Relaxed structures: Cd5Hg3Se6Te2

In Cd5Hg3Se6Te2, one Te atom in 4 (next to 2 Cd and 2 Hg) was replaced by As or Bi. All runs used one cell of 32 atoms, in which the atoms and the lattice relaxed.

Cd5Hg3Se6Te2 (P1), relaxed in r2SCAN:
32
Lattice="0.0006 -8.8658 -0.0003 9.6059 -2.2171 -0.0153 0.4873 2.2168 11.4834" pbc="T T T"
Hg 9.594 -6.65 -0.016
Hg 9.594 -2.217 -0.015
Se 1.473 -6.649 0.382
Se 1.473 -2.216 0.383
Hg 6.11 -8.866 1.587
Hg 6.11 -4.433 1.587
Se 7.628 -6.649 1.816
Se 7.628 -2.216 1.816
Cd 2.558 -6.65 2.817
Cd 2.558 -2.217 2.817
Se 3.986 -8.866 3.235
Se 3.985 -4.433 3.236
Cd 8.761 -6.649 4.211
Cd 8.761 -2.217 4.211
Se 0.587 -6.649 4.626
Se 0.587 -2.216 4.626
Cd 4.893 -4.433 5.741
Cd 4.893 -0.001 5.741
Te 6.591 -6.65 6.025
Te 6.591 -2.217 6.026
Cd 1.479 -6.65 7.14
Cd 1.478 -2.217 7.14
Se 2.921 -4.433 7.516
Se 2.92 0 7.517
Hg 7.656 -6.65 8.624
Hg 7.656 -2.217 8.624
Se 9.162 -8.866 8.961
Se 9.162 -4.433 8.961
Cd 3.862 -4.433 10.005
Cd 3.861 0 10.005
Te 5.528 -6.649 10.455
Te 5.528 -2.216 10.455

Cd5Hg3Se6Te2 (P1), relaxed in PBEsol:
32
Lattice="0.0009 -8.7641 -0.0007 9.5493 -2.192 -0.0066 0.4948 2.1918 11.3904" pbc="T T T"
Hg 9.547 -6.574 -0.004
Hg 9.547 -2.192 -0.004
Se 1.473 -6.573 0.38
Se 1.473 -2.191 0.38
Hg 6.078 -8.764 1.584
Hg 6.078 -4.382 1.584
Se 7.588 -6.573 1.801
Se 7.587 -2.191 1.801
Cd 2.543 -6.573 2.8
Cd 2.543 -2.191 2.801
Se 3.97 -8.764 3.211
Se 3.97 -4.382 3.211
Cd 8.703 -6.573 4.183
Cd 8.702 -2.191 4.184
Se 0.583 -6.572 4.588
Se 0.582 -2.19 4.588
Cd 4.863 -4.383 5.696
Cd 4.863 -0.001 5.696
Te 6.555 -6.573 5.984
Te 6.555 -2.191 5.984
Cd 1.47 -6.573 7.08
Cd 1.47 -2.191 7.081
Se 2.91 -4.382 7.459
Se 2.91 0 7.459
Hg 7.621 -6.573 8.558
Hg 7.621 -2.191 8.559
Se 9.114 -8.764 8.9
Se 9.114 -4.382 8.901
Cd 3.849 -4.382 9.922
Cd 3.849 0 9.923
Te 5.511 -6.572 10.376
Te 5.511 -2.19 10.377

Cd5Hg3Se6Te2 (started in P1), relaxed in HSE06:
{"group": "Cm", "cell": {"a": 19.251, "b": 4.43, "c": 14.679, "beta": 128.48}, "sites": [["Cd", "2a", 0.1149, 0.5, 0.8718], ["Cd", "2a", 0.1299, 0, 0.3679], ["Cd", "2a", 0.2498, 0.5, 0.2458], ["Cd", "2a", 0.372, 0.5, 0.6221], ["Cd", "2a", 0.4924, 0, 0.5002], ["Hg", "2a", 0.2559, 0, 0.7526], ["Hg", "2a", 0.3834, 0, 0.1378], ["Hg", "2a", 0.4996, 0.5, 0.0005], ["Se", "2a", 0.0922, 0.5, 0.0333], ["Se", "2a", 0.2214, 0.5, 0.4028], ["Se", "2a", 0.3418, 0, 0.2817], ["Se", "2a", 0.3479, 0.5, 0.7823], ["Se", "2a", 0.4629, 0, 0.6548], ["Se", "2a", 0.4721, 0.5, 0.1587], ["Te", "2a", 0.0932, 0, 0.5269], ["Te", "2a", 0.2202, 0, 0.9108]]}

As substituting for Te (next to 2 Cd and 2 Hg) in Cd5Hg3Se6Te2 (P1), 1 in 4, relaxed in r2SCAN:
32
Lattice="0.0001 -8.7181 -0.0002 9.6453 -2.1797 0.006 0.5148 2.1799 11.4525" pbc="T T T"
Hg 9.616 -10.885 0.006
Hg 9.622 -6.552 0.024
Se 1.512 -6.541 0.386
Se 1.505 -2.178 0.382
Hg 6.012 -4.359 1.269
Hg 6.208 -8.719 1.594
Se 7.651 -6.488 1.828
Se 7.654 -2.23 1.827
Cd 2.589 -6.52 2.832
Cd 2.594 -2.2 2.813
Se 4.044 -8.718 3.215
Se 4.07 -4.36 3.216
Cd 8.782 -6.527 4.224
Cd 8.786 -2.191 4.221
Se 0.601 -6.538 4.613
Se 0.622 -2.18 4.617
Cd 4.931 -4.333 5.719
Cd 4.941 -0.026 5.711
Te 6.64 -6.536 6.055
Te 6.677 -2.181 6.088
Cd 1.487 -6.548 7.129
Cd 1.492 -2.17 7.132
Se 2.964 -4.359 7.511
Se 2.986 0.001 7.51
Hg 7.767 -6.534 8.638
Hg 7.484 -2.185 8.836
Se 9.202 -8.767 8.962
Se 9.209 -4.309 8.969
Cd 3.94 -4.268 9.987
Cd 3.936 -0.089 9.997
Te 5.596 -6.538 10.44
As 5.491 -2.179 10.404

As substituting for Te (next to 2 Cd and 2 Hg) in Cd5Hg3Se6Te2 (P1), 1 in 4, relaxed in PBEsol:
32
Lattice="-0.0012 -8.6515 0.0059 9.5784 -2.1616 0.0135 0.5188 2.1552 11.3315" pbc="T T T"
Hg 9.562 -10.804 0.023
Hg 9.564 -6.501 0.034
Se 1.503 -6.49 0.386
Se 1.495 -2.164 0.38
Hg 5.993 -4.333 1.292
Hg 6.151 -8.657 1.575
Se 7.595 -6.447 1.813
Se 7.599 -2.211 1.809
Cd 2.569 -6.473 2.811
Cd 2.573 -2.183 2.792
Se 4.014 -8.654 3.188
Se 4.042 -4.327 3.18
Cd 8.719 -6.483 4.188
Cd 8.724 -2.172 4.183
Se 0.594 -6.491 4.575
Se 0.609 -2.166 4.572
Cd 4.895 -4.306 5.664
Cd 4.903 -0.026 5.657
Te 6.59 -6.489 5.996
Te 6.625 -2.167 6.026
Cd 1.483 -6.5 7.067
Cd 1.485 -2.159 7.062
Se 2.949 -4.328 7.441
Se 2.965 -0.004 7.439
Hg 7.706 -6.486 8.555
Hg 7.469 -2.167 8.725
Se 9.137 -8.696 8.883
Se 9.143 -4.283 8.885
Cd 3.928 -4.227 9.893
Cd 3.925 -0.109 9.898
Te 5.552 -6.494 10.332
As 5.486 -2.168 10.303

As substituting for Te (next to 2 Cd and 2 Hg) in Cd5Hg3Se6Te2 (P1), 1 in 4, relaxed in HSE06:
32
Lattice="-0.0004 -8.6999 0.0033 9.6754 -2.1746 0.0083 0.5183 2.1707 11.4755" pbc="T T T"
Hg 9.647 -6.535 0.023
Se 1.515 -6.522 0.386
Se 1.509 -2.179 0.38
Hg 6.057 -4.351 1.321
Hg 6.214 -8.707 1.599
Se 7.677 -6.491 1.828
Se 7.688 -2.216 1.82
Cd 2.591 -6.509 2.842
Cd 2.594 -2.194 2.824
Se 4.063 -8.702 3.223
Se 4.084 -4.351 3.222
Cd 8.797 -6.52 4.236
Cd 8.799 -2.184 4.232
Se 0.603 -6.527 4.629
Se 0.613 -2.177 4.624
Cd 4.944 -4.329 5.729
Cd 4.952 -0.024 5.724
Te 6.662 -6.525 6.079
Te 6.694 -2.178 6.103
Cd 1.483 -2.168 7.143
Cd 1.49 -6.534 7.151
Se 2.978 -4.346 7.53
Se 2.994 -0.006 7.527
Hg 7.785 -6.523 8.654
Hg 7.53 -2.177 8.826
Se 9.232 -8.742 8.991
Se 9.233 -4.311 8.996
Cd 3.942 -4.245 10.01
Cd 3.94 -0.112 10.014
Te 5.616 -6.529 10.463
As 5.568 -2.179 10.451
Hg 10.176 -8.693 11.481

Bi substituting for Te (next to 2 Cd and 2 Hg) in Cd5Hg3Se6Te2 (P1), 1 in 4, relaxed in r2SCAN:
32
Lattice="-0.0007 -8.7622 0.0071 9.7609 -2.1899 0.035 0.5534 2.1813 11.4761" pbc="T T T"
Hg 0.006 -4.409 0.006
Hg 9.642 -2.166 0.095
Se 1.5 -6.607 0.431
Se 1.462 -2.161 0.418
Hg 6.178 -4.439 1.437
Hg 6.251 -8.749 1.674
Se 7.798 -6.578 1.876
Se 7.718 -2.218 1.915
Cd 2.627 -2.214 2.829
Cd 2.636 -6.553 2.86
Se 4.079 -8.767 3.258
Se 4.103 -4.381 3.262
Cd 8.923 -6.565 4.273
Cd 8.916 -2.206 4.276
Se 0.612 -6.579 4.607
Se 0.639 -2.193 4.63
Cd 5.043 -4.355 5.743
Cd 5.042 -0.03 5.737
Te 6.74 -6.573 6.07
Te 6.777 -2.193 6.117
Cd 1.526 -6.572 7.094
Cd 1.559 -2.198 7.137
Se 3.023 -4.403 7.481
Se 3.016 0.016 7.476
Hg 7.876 -6.569 8.637
Hg 7.824 -2.168 8.819
Se 9.412 -8.746 9.016
Se 9.401 -4.382 9.007
Cd 3.868 -4.494 9.988
Cd 3.845 0.099 9.99
Bi 5.547 -2.191 10.407
Te 5.716 -6.585 10.49

Bi substituting for Te (next to 2 Cd and 2 Hg) in Cd5Hg3Se6Te2 (P1), 1 in 4, relaxed in PBEsol:
32
Lattice="-0.0024 -8.6821 0.0146 9.7077 -2.168 0.0489 0.5654 2.1516 11.3484" pbc="T T T"
Hg 0.009 -4.365 0.022
Hg 9.621 -2.156 0.11
Se 1.488 -6.544 0.432
Se 1.46 -2.149 0.416
Hg 6.187 -4.393 1.486
Hg 6.197 -8.68 1.642
Se 7.746 -6.532 1.869
Se 7.679 -2.192 1.904
Cd 2.618 -6.499 2.838
Cd 2.607 -2.189 2.81
Se 4.056 -8.689 3.233
Se 4.085 -4.34 3.211
Cd 8.869 -6.513 4.246
Cd 8.867 -2.182 4.251
Se 0.609 -6.521 4.568
Se 0.625 -2.179 4.581
Cd 5.015 -4.329 5.677
Cd 5.008 -0.025 5.681
Te 6.701 -6.518 6.017
Te 6.726 -2.176 6.061
Cd 1.526 -6.509 7.034
Cd 1.556 -2.186 7.059
Se 3.019 -4.362 7.404
Se 2.997 0.01 7.398
Hg 7.828 -6.511 8.567
Hg 7.837 -2.156 8.686
Se 9.36 -8.662 8.941
Se 9.355 -4.354 8.928
Cd 3.869 -4.424 9.892
Cd 3.852 0.056 9.879
Bi 5.581 -2.177 10.312
Te 5.677 -6.531 10.378

Bi substituting for Te (next to 2 Cd and 2 Hg) in Cd5Hg3Se6Te2 (P1), 1 in 4, relaxed in HSE06:
32
Lattice="-0.001 -8.7502 0.0086 9.754 -2.1865 0.0268 0.5429 2.1764 11.5335" pbc="T T T"
Hg 9.679 -2.176 0.054
Se 1.485 -6.579 0.427
Se 1.474 -2.174 0.408
Hg 6.187 -4.413 1.548
Hg 6.239 -8.752 1.646
Se 7.784 -6.579 1.879
Se 7.747 -2.2 1.88
Cd 2.618 -2.207 2.846
Cd 2.625 -6.551 2.867
Se 4.091 -8.755 3.256
Se 4.094 -4.378 3.304
Cd 8.898 -6.566 4.289
Cd 8.894 -2.195 4.273
Se 0.616 -6.57 4.637
Se 0.625 -2.192 4.644
Cd 5.032 -4.357 5.791
Cd 5.032 -0.024 5.751
Te 6.737 -6.568 6.118
Te 6.768 -2.188 6.118
Cd 1.512 -6.56 7.141
Cd 1.524 -2.194 7.165
Se 3.011 -4.386 7.534
Se 3.007 0.008 7.503
Hg 7.868 -6.564 8.688
Hg 7.777 -2.164 8.801
Se 9.37 -4.373 9.048
Se 9.385 -8.743 9.054
Cd 3.843 -4.45 10.042
Cd 3.836 0.048 10.015
Te 5.692 -6.578 10.526
Bi 5.614 -2.194 10.535
Hg 10.274 -4.396 11.56
